Relaxed structures: Zr2MnZn

One point defect at a time was put into Zr2MnZn: Mn vacancy; Zn vacancy. The perfect cell has 32 atoms. Its lattice was held, and the atoms relaxed.

A neutral Mn vacancy in Zr2MnZn (P4/mmm), 32-atom cell, relaxed in r2SCAN:
{"group": "I4/mmm", "cell": {"a": 9.108, "c": 13.227}, "sites": [["Mn", "2b", 0, 0, 0.5], ["Mn", "4c", 0, 0.5, 0], ["Mn", "4d", 0, 0.5, 0.25], ["Mn", "4e", 0, 0, 0.2509], ["Zn", "8f", 0.25, 0.25, 0.25], ["Zn", "8h", 0.2449, 0.2449, 0.5], ["Zr", "16n", 0, 0.2499, 0.1256], ["Zr", "16n", 0, 0.2504, 0.3738]]}

A neutral Mn vacancy in Zr2MnZn (P4/mmm), 32-atom cell, relaxed in PBEsol:
{"group": "I4/mmm", "cell": {"a": 9.023, "c": 13.072}, "sites": [["Mn", "2b", 0, 0, 0.5], ["Mn", "4c", 0, 0.5, 0], ["Mn", "4d", 0, 0.5, 0.25], ["Mn", "4e", 0, 0, 0.2508], ["Zn", "8f", 0.25, 0.25, 0.25], ["Zn", "8h", 0.2451, 0.2451, 0.5], ["Zr", "16n", 0, 0.2486, 0.1244], ["Zr", "16n", 0, 0.2512, 0.3736]]}

A neutral Mn vacancy in Zr2MnZn (P4/mmm), 32-atom cell, relaxed in r2SCAN+rVV10:
{"group": "I4/mmm", "cell": {"a": 9.078, "c": 13.185}, "sites": [["Mn", "2b", 0, 0, 0.5], ["Mn", "4c", 0, 0.5, 0], ["Mn", "4d", 0, 0.5, 0.25], ["Mn", "4e", 0, 0, 0.2508], ["Zn", "8f", 0.25, 0.25, 0.25], ["Zn", "8h", 0.2447, 0.2447, 0.5], ["Zr", "16n", 0, 0.2493, 0.1252], ["Zr", "16n", 0, 0.2507, 0.3737]]}

A neutral Zn vacancy in Zr2MnZn (P4/mmm), 32-atom cell, relaxed in r2SCAN:
{"group": "I4/mmm", "cell": {"a": 9.108, "c": 13.227}, "sites": [["Mn", "8f", 0.25, 0.25, 0.25], ["Mn", "8h", 0.2461, 0.2461, 0.5], ["Zn", "2b", 0, 0, 0.5], ["Zn", "4c", 0, 0.5, 0], ["Zn", "4d", 0, 0.5, 0.25], ["Zn", "4e", 0, 0, 0.2519], ["Zr", "16n", 0, 0.243, 0.1202], ["Zr", "16n", 0, 0.2524, 0.3737]]}

A neutral Zn vacancy in Zr2MnZn (P4/mmm), 32-atom cell, relaxed in PBEsol:
{"group": "I4/mmm", "cell": {"a": 9.023, "c": 13.072}, "sites": [["Mn", "8f", 0.25, 0.25, 0.25], ["Mn", "8h", 0.246, 0.246, 0], ["Zn", "2a", 0, 0, 0], ["Zn", "4c", 0, 0.5, 0], ["Zn", "4d", 0, 0.5, 0.25], ["Zn", "4e", 0, 0, 0.2479], ["Zr", "16n", 0, 0.2427, 0.3797], ["Zr", "16n", 0, 0.2525, 0.1262]]}

A neutral Zn vacancy in Zr2MnZn (P4/mmm), 32-atom cell, relaxed in r2SCAN+rVV10:
{"group": "I4/mmm", "cell": {"a": 9.078, "c": 13.185}, "sites": [["Mn", "8f", 0.25, 0.25, 0.25], ["Mn", "8h", 0.246, 0.246, 0], ["Zn", "2a", 0, 0, 0], ["Zn", "4c", 0, 0.5, 0], ["Zn", "4d", 0, 0.5, 0.25], ["Zn", "4e", 0, 0, 0.2479], ["Zr", "16n", 0, 0.2428, 0.3798], ["Zr", "16n", 0, 0.2525, 0.1263]]}
